Relaxed structures: Ti5In

The outermost plane of Ti on both faces of a (010) film of Ti5In was replaced by Sc, Zr or Nb. The film has 12 atoms in its cell. They relaxed, at the in-plane lattice that an earlier step gave it.

A (010) film of Ti5In, about 12 Å thick, relaxed in PBEsol:
12
Lattice="4.0531 0 0 0 4.0898 0 0 0 23.5337" pbc="T T F"
Ti 0 0 6.636
Ti 2.027 2.045 6.637
Ti 0 2.045 8.559
In 2.027 0 8.672
Ti 0 0 10.794
Ti 2.027 2.045 10.787
Ti 2.027 0 12.746
Ti 0 2.045 12.739
In 2.027 2.045 14.862
Ti 0 0 14.974
Ti 2.027 0 16.897
Ti 0 2.045 16.898

A (010) film of Ti5In, about 12 Å thick, relaxed in r2SCAN:
12
Lattice="4.0531 0 0 0 4.0898 0 0 0 23.5337" pbc="T T F"
Ti 0 0 6.512
Ti 2.027 2.045 6.51
Ti 0 2.045 8.469
In 2.027 0 8.595
Ti 0 0 10.768
Ti 2.027 2.045 10.78
Ti 2.027 0 12.754
Ti 0 2.045 12.766
In 2.027 2.045 14.938
Ti 0 0 15.065
Ti 2.027 0 17.024
Ti 0 2.045 17.022

A (010) film of Ti5In, about 12 Å thick, with Sc for the outermost Ti, spin-polarized, relaxed in PBEsol:
12
Lattice="4.0531 0 0 0 4.0898 0 0 0 23.2624" pbc="T T F"
Sc 0 0 6.266
Sc 2.027 2.045 6.299
In 2.027 0 8.515
Ti 0 2.045 8.506
Ti 0 0 10.659
Ti 2.027 2.045 10.654
Ti 2.027 0 12.609
Ti 0 2.045 12.604
In 2.027 2.045 14.747
Ti 0 0 14.757
Sc 2.027 0 16.963
Sc 0 2.045 16.996

A (010) film of Ti5In, about 12 Å thick, with Sc for the outermost Ti, spin-polarized, relaxed in r2SCAN (doubtful):
12
Lattice="4.0531 0 0 0 4.0898 0 0 0 23.2624" pbc="T T F"
Sc 0 0 5.934
Sc 2.027 2.045 6.236
In 2.027 0 8.41
Ti 0 2.045 8.425
Ti 0 0 10.645
Ti 2.027 2.045 10.625
Ti 2.027 0 12.638
Ti 0 2.045 12.617
Ti 0 0 14.838
In 2.027 2.045 14.852
Sc 2.027 0 17.027
Sc 0 2.045 17.329

A (010) film of Ti5In, about 12 Å thick, with Zr for the outermost Ti, spin-polarized, relaxed in PBEsol:
12
Lattice="4.0531 0 0 0 4.0898 0 0 0 23.2624" pbc="T T F"
Zr 0 0 6.295
Zr 2.027 2.045 6.297
In 2.027 0 8.533
Ti 0 2.045 8.466
Ti 0 0 10.64
Ti 2.027 2.045 10.645
Ti 2.027 0 12.617
Ti 0 2.045 12.622
In 2.027 2.045 14.729
Ti 0 0 14.796
Zr 2.027 0 16.966
Zr 0 2.045 16.967

A (010) film of Ti5In, about 12 Å thick, with Zr for the outermost Ti, spin-polarized, relaxed in r2SCAN:
12
Lattice="4.0531 0 0 0 4.0898 0 0 0 23.2624" pbc="T T F"
Zr 0 0 6.171
Zr 2.027 2.045 6.171
Ti 0 2.045 8.384
In 2.027 0 8.459
Ti 0 0 10.615
Ti 2.027 2.045 10.634
Ti 2.027 0 12.629
Ti 0 2.045 12.647
In 2.027 2.045 14.804
Ti 0 0 14.878
Zr 2.027 0 17.091
Zr 0 2.045 17.091

A (010) film of Ti5In, about 12 Å thick, with Nb for the outermost Ti, relaxed in PBEsol:
12
Lattice="4.0531 0 0 0 4.0898 0 0 0 23.2624" pbc="T T F"
Nb 0 0 6.418
Nb 2.027 2.045 6.425
Ti 0 2.045 8.357
In 2.027 0 8.536
Ti 0 0 10.648
Ti 2.027 2.045 10.647
Ti 2.027 0 12.615
Ti 0 2.045 12.614
In 2.027 2.045 14.726
Ti 0 0 14.905
Nb 2.027 0 16.837
Nb 0 2.045 16.845

A (010) film of Ti5In, about 12 Å thick, with Nb for the outermost Ti, relaxed in r2SCAN:
12
Lattice="4.0531 0 0 0 4.0898 0 0 0 23.2624" pbc="T T F"
Nb 0 0 6.258
Nb 2.027 2.045 6.271
Ti 0 2.045 8.231
In 2.027 0 8.443
Ti 0 0 10.622
Ti 2.027 2.045 10.641
Ti 2.027 0 12.622
Ti 0 2.045 12.64
In 2.027 2.045 14.82
Ti 0 0 15.032
Nb 2.027 0 16.991
Nb 0 2.045 17.004
